Relaxed structures: Lu2Ti2O7

One point defect at a time was put into Lu2Ti2O7: O vacancy (3-fold site); Ti vacancy. The perfect cell has 33 atoms. Its lattice was held, and the atoms relaxed.

Lu2Ti2O7 (C2/m), relaxed in HSE06:
{"group": "C2/m", "cell": {"a": 6.6, "b": 9.263, "c": 5.219, "beta": 100.99}, "sites": [["Lu", "4g", 0, 0.3121, 0], ["O", "2c", 0, 0, 0.5], ["O", "4i", 0.074, 0.5, 0.2775], ["O", "8j", 0.2305, 0.1639, 0.2043], ["Ti", "4i", 0.2475, 0, 0.3984]]}

A neutral O vacancy (3-fold site) in Lu2Ti2O7 (C2/m), 33-atom cell, relaxed in HSE06:
32
Lattice="5.6068 0 5.1219 4.2935 -4.6315 -5.125 4.2935 4.6315 -5.125" pbc="T T T"
Ti 9.87 -0.034 -8.217
O 8.098 0.091 -7.736
Ti 6.395 -0.013 -7.165
O 10.726 0.034 -6.525
O 6.272 1.503 -6.185
O 6.297 -1.528 -6.109
Lu 7.63 -2.908 -5.144
Lu 4.301 -1.749 -5.1
Lu 7.576 2.883 -5.141
O 8.92 -1.527 -4.083
O 8.903 1.512 -4.074
O 5.596 3.115 -4.139
O 4.538 -0.008 -3.71
O 11.095 -0.008 -3.68
Ti 8.851 -0.013 -3.08
O 7.116 -0.014 -2.548
Ti 5.382 -0.01 -2.051
O 3.068 -0.005 -1.439
O 9.681 -0.044 -1.404
O 5.286 1.514 -1.053
O 8.576 3.101 -1.071
O 8.608 -3.118 -1.015
O 5.28 -1.504 -1.025
Lu 6.597 -2.883 0.016
Lu 9.893 1.724 -0.015
Lu 6.604 2.9 -0.007
O 7.926 -1.506 1.047
O 7.923 1.531 1.054
O 3.41 0.037 1.431
Ti 7.796 0.007 2.04
O 6.045 0.003 2.492
Ti 4.325 0.01 3.099

A neutral O vacancy (3-fold site) in Lu2Ti2O7 (C2/m), 33-atom cell, relaxed in PBEsol:
32
Lattice="5.5827 0 5.1249 4.2608 -4.6008 -5.1124 4.2608 4.6008 -5.1124" pbc="T T T"
Ti 9.801 -0.034 -8.183
O 8.031 0.157 -7.757
Ti 6.322 0.003 -7.149
O 10.639 0.024 -6.492
O 6.223 1.527 -6.161
O 6.269 -1.518 -6.095
Lu 7.576 -2.885 -5.126
Lu 4.275 -1.744 -5.092
Lu 7.525 2.868 -5.108
O 8.866 -1.541 -4.059
O 8.845 1.521 -4.051
O 5.554 3.061 -4.078
O 4.479 -0.009 -3.711
O 11.014 -0.01 -3.678
Ti 8.809 -0.015 -3.06
O 7.07 -0.021 -2.528
Ti 5.327 -0.016 -2.039
O 3.064 -0.01 -1.418
O 9.654 -0.044 -1.379
O 8.523 3.059 -1.063
O 8.555 -3.081 -1.012
O 5.243 -1.516 -1.007
O 5.25 1.52 -1.048
Lu 6.56 -2.868 0.024
Lu 9.834 1.715 0.002
Lu 6.564 2.875 0.002
O 7.89 -1.528 1.058
O 7.881 1.538 1.065
O 3.378 0.046 1.426
Ti 7.791 -0.001 2.045
O 6.028 -0.006 2.496
Ti 4.309 0.006 3.092

A neutral O vacancy (3-fold site) in Lu2Ti2O7 (C2/m), 33-atom cell, relaxed in r2SCAN:
32
Lattice="5.6081 0 5.1265 4.2862 -4.6127 -5.1205 4.2862 4.6127 -5.1205" pbc="T T T"
Ti 9.856 -0.03 -8.202
O 8.08 0.127 -7.751
Ti 6.37 -0.005 -7.163
O 10.702 0.031 -6.507
O 6.256 1.522 -6.18
O 6.294 -1.528 -6.104
Lu 7.62 -2.892 -5.135
Lu 4.3 -1.752 -5.096
Lu 7.567 2.869 -5.125
O 8.916 -1.541 -4.065
O 8.897 1.523 -4.06
O 5.59 3.077 -4.104
O 4.517 -0.01 -3.715
O 11.079 -0.008 -3.684
Ti 8.85 -0.014 -3.066
O 7.109 -0.015 -2.536
Ti 5.365 -0.01 -2.047
O 3.073 -0.008 -1.424
O 9.689 -0.045 -1.386
O 5.275 1.527 -1.055
O 8.566 3.071 -1.07
O 8.598 -3.091 -1.019
O 5.271 -1.512 -1.016
Lu 6.594 -2.87 0.021
Lu 9.886 1.721 -0.005
Lu 6.599 2.884 -0.002
O 7.932 -1.524 1.058
O 7.923 1.541 1.065
O 3.404 0.04 1.424
Ti 7.815 0.002 2.047
O 6.052 -0.004 2.492
Ti 4.329 0.007 3.091

A neutral Ti vacancy in Lu2Ti2O7 (C2/m), 33-atom cell, spin-polarized, relaxed in HSE06:
32
Lattice="5.6068 0 5.1219 4.2935 -4.6315 -5.125 4.2935 4.6315 -5.125" pbc="T T T"
O 7.872 0 -8.021
Ti 6.224 0 -7.122
O 10.82 0 -6.476
O 6.273 -1.511 -6.114
O 6.273 1.511 -6.114
Lu 7.625 -2.929 -5.102
Lu 7.625 2.929 -5.102
O 8.921 -1.507 -4.103
O 8.921 1.507 -4.103
O 5.74 -2.743 -3.972
O 5.74 2.743 -3.972
O 4.436 0 -3.713
O 11.11 0 -3.719
Ti 8.805 0 -3.112
O 7.097 0 -2.58
Ti 5.346 0 -2.076
O 3.102 0 -1.415
O 9.701 0 -1.444
O 8.546 -3.108 -1.069
O 8.546 3.108 -1.069
O 5.288 -1.49 -1.049
O 5.288 1.49 -1.049
Lu 6.58 -2.842 -0.009
Lu 9.831 -1.74 -0.001
Lu 9.831 1.74 -0.001
Lu 6.58 2.842 -0.009
O 7.883 -1.513 1.052
O 7.883 1.513 1.052
O 3.721 0 1.342
Ti 7.839 0 2.063
O 6.15 0 2.68
Ti 4.367 0 3.039

A neutral Ti vacancy in Lu2Ti2O7 (C2/m), 33-atom cell, spin-polarized, relaxed in PBEsol:
32
Lattice="5.5827 0 5.1249 4.2608 -4.6008 -5.1124 4.2608 4.6008 -5.1124" pbc="T T T"
O 7.623 0 -8.194
Ti 6.178 0 -7.08
O 10.824 0 -6.456
O 6.263 -1.537 -6.089
O 6.263 1.537 -6.089
Lu 7.59 -2.899 -5.072
Lu 4.215 -1.731 -5.051
Lu 4.215 1.731 -5.051
Lu 7.59 2.899 -5.072
O 8.89 -1.493 -4.085
O 8.89 1.493 -4.085
O 5.771 -2.667 -3.972
O 5.771 2.667 -3.972
O 4.41 0 -3.689
O 11.029 0 -3.703
Ti 8.779 0 -3.066
O 7.073 0 -2.52
Ti 5.313 0 -2.061
O 3.03 0 -1.384
O 9.694 0 -1.392
O 8.563 -3.013 -1.061
O 8.563 3.013 -1.061
O 5.249 -1.503 -1.04
O 5.249 1.503 -1.04
Lu 6.574 -2.875 -0.057
Lu 6.574 2.875 -0.057
O 7.828 -1.522 1.067
O 7.828 1.522 1.067
O 3.647 0 1.348
Ti 7.717 0 2.088
O 6.011 0 2.601
Ti 4.152 0 3.138

A neutral Ti vacancy in Lu2Ti2O7 (C2/m), 33-atom cell, spin-polarized, relaxed in r2SCAN:
32
Lattice="5.6081 0 5.1265 4.2862 -4.6127 -5.1205 4.2862 4.6127 -5.1205" pbc="T T T"
O 7.843 0 -8.065
Ti 6.232 0 -7.119
O 10.831 0 -6.455
O 6.274 -1.521 -6.105
O 6.274 1.521 -6.105
Lu 7.615 -2.914 -5.083
Lu 7.615 2.914 -5.083
O 8.923 -1.513 -4.081
O 8.923 1.513 -4.081
O 5.734 -2.747 -4.002
O 5.734 2.747 -4.002
O 4.427 0 -3.718
O 11.117 0 -3.723
Ti 8.797 0 -3.082
O 7.083 0 -2.563
Ti 5.321 0 -2.071
O 3.111 0 -1.403
O 9.707 0 -1.421
O 8.537 -3.061 -1.072
O 5.276 -1.507 -1.05
O 5.276 1.507 -1.05
O 8.537 3.061 -1.072
Lu 6.577 -2.838 -0.014
Lu 9.828 -1.739 0.023
Lu 9.828 1.739 0.023
Lu 6.577 2.838 -0.014
O 7.875 -1.523 1.068
O 7.875 1.523 1.068
O 3.72 0 1.338
Ti 7.824 0 2.083
O 6.137 0 2.708
Ti 4.334 0 3.052
